Monoclinic Ag3ZrF7 from first principles

Ag3ZrF7 was derived from Ag3HfF7 (Cm) by replacing Hf by Zr.

Our DFT code relaxed the cell in r2SCAN, with our DFT code's soft PAW datasets, plane waves to 500 eV, Gaussian smearing of 0.02 eV. A copy was also relaxed with PBEsol (our DFT code) and the machine-learned potential SevenNet-0.

Computing times, on virtual CPUs of a shared Intel Xeon server
Method | k-points | One run
r2SCAN (our DFT code) | 6×6×5 | 2.5 min on 2 CPUs
PBEsol (our DFT code) | 6×6×5 | 3.7 min on 1 CPU
MS0 (VASP) | 6×6×5 | not given
r2SCAN+D3(BJ)+SOC (our DFT code) | 6×6×5 | 6.3 min on 2 CPUs
LC-ωPBE (our DFT code) | 3×3×3 | 3.2 min on 2 CPUs
SevenNet-0 | n/a | under 1 s on 1 CPU
One run is the wall time to compute the 11-atom cell from scratch, at fixed geometry with those k-points, plus any analysis of its bands, orbitals and charges, which differs between methods. Semilocal runs correct the energies, forces and stresses of LC-ωPBE (our DFT code) for a coarse k-mesh, and a single run's time leaves them out.

The crystal is monoclinic (Cm). Its primitive cell in POSCAR format:
Ag3ZrF7
1.0
3.8633 -3.808 0.0412
3.8633 3.808 0.0412
-3.1911 0 5.399
F Ag Zr
7 3 1
Direct
0.3507 0.3507 0.2172
0.6423 0.6423 0.8424
0.8814 0.8814 0.2937
0.8683 0.4452 0.351
0.4452 0.8683 0.351
0.1878 0.5657 0.8756
0.5657 0.1878 0.8756
0.0114 0.0114 0.0128
0.8078 0.2359 0.6194
0.2359 0.8078 0.6194
0.5679 0.5679 0.1205

Zr has 7 F at 2.04 to 2.10 Å.

At 0 K, r2SCAN finds no imaginary vibration at the zone centre.

Property | r2SCAN | PBEsol | SevenNet-0
Band gap (eV) | 2.11 | 1.54 | n/a
Formation energy (eV/atom) | −2.485 | −2.182 | −2.187
Volume per atom (Å³) | 14.53 | 14.59 | 16.17
Mean static permittivity | n/a | 13.3 | n/a
Bulk modulus (GPa) | n/a | 39 | 22
Harmonic-mean electron mass (m_e) | 0.689 | 0.710 | n/a

In r2SCAN the valence edge is mainly Ag d and F p. LC-ωPBE typically makes a semiconductor's gap 4.5 eV too wide. The hybrid LC-ωPBE in our DFT code disagrees on the band gap, giving 9.75 eV. The hybrid HSE06 in our DFT code has no result, as it relaxes the crystal to another structure.